GaAlBP3 (P3m1)

The starting structure is that of AlP (F-43m), with 1/3 of the Al replaced by Ga and 1/3 of the Al replaced by B in one ordered arrangement.

Structure relaxed by PBEsol in our DFT code. Also run on that structure: the hybrid HSE06@PBE (GPAW). Relaxed separately: the machine-learned potential PET-MAD-S 1.6.

Computing times, on virtual CPUs of a shared Intel Xeon (Granite Rapids) server
Method | k-points | One run
PBEsol (our DFT code) | 13×13×5 | 69 s on 1 CPU
r2SCAN (our DFT code) | 13×13×5 | 55 s on 1 CPU
HSE06@PBE (GPAW) | 7×7×3 | not given
PET-MAD-S 1.6 | n/a | under 1 s on 1 CPU
One run is the wall time to compute the 6-atom cell from scratch, at fixed geometry with those k-points, plus any analysis of its bands, orbitals and charges, which differs between methods.

The HSE06@PBE k-mesh misses a band edge, which was reached by a step of 0.10 eV along the PBEsol bands. The formation energy's elemental references include orthorhombic P.

Property | Method and value
Band gap (eV) | PBEsol gives 0.77, HSE06@PBE gives 1.61
Formation energy (eV/atom) | PBEsol gives −0.237, PET-MAD-S 1.6 gives −0.342
Volume per atom (Å³) | PBEsol gives 17.29, PET-MAD-S 1.6 gives 17.41
Bulk modulus (GPa) | PBEsol gives 99, PET-MAD-S 1.6 gives 98
Harmonic-mean electron mass (m_e) | PBEsol gives 0.395

In PBEsol the gap is indirect; the valence edge is mainly P p; the conduction edge is mainly P s, Al p and B p.

At 0 K, PET-MAD-S 1.6 finds no imaginary vibration in a supercell of 24 atoms.

data_GaAlBP3
_symmetry_space_group_name_H-M 'P3m1'
_symmetry_Int_Tables_number 156
_cell_length_a 3.628
_cell_length_b 3.628
_cell_length_c 9.101
_cell_angle_alpha 90
_cell_angle_beta 90
_cell_angle_gamma 120
loop_
_atom_site_label
_atom_site_fract_x
_atom_site_fract_y
_atom_site_fract_z
B1 0 0 0.0042
Al1 0.3333 0.6667 0.3237
P1 0.6667 0.3333 0.9388
P2 0.3333 0.6667 0.5813
P3 0 0 0.2204
Ga1 0.6667 0.3333 0.6816